Relaxed structures: Cr2AuN

In Cr2AuN, every Au atom was replaced by Cu, Ag or Hg. Each began in the structure of Cr2AuN, and the atoms and the lattice relaxed within its symmetry.

Cr2HgN (Pmmn), held on the lattice of Cr2AuN, spin-polarized, relaxed in PBEsol (doubtful):
{"group": "Pmmn", "origin": 2, "cell": {"a": 2.81, "b": 3.89, "c": 8.179}, "sites": [["Cr", "2a", 0.25, 0.25, 0.0876], ["Cr", "2a", 0.25, 0.25, 0.7682], ["Hg", "2a", 0.25, 0.25, 0.4052], ["N", "2b", 0.25, 0.75, 0.0826]]}
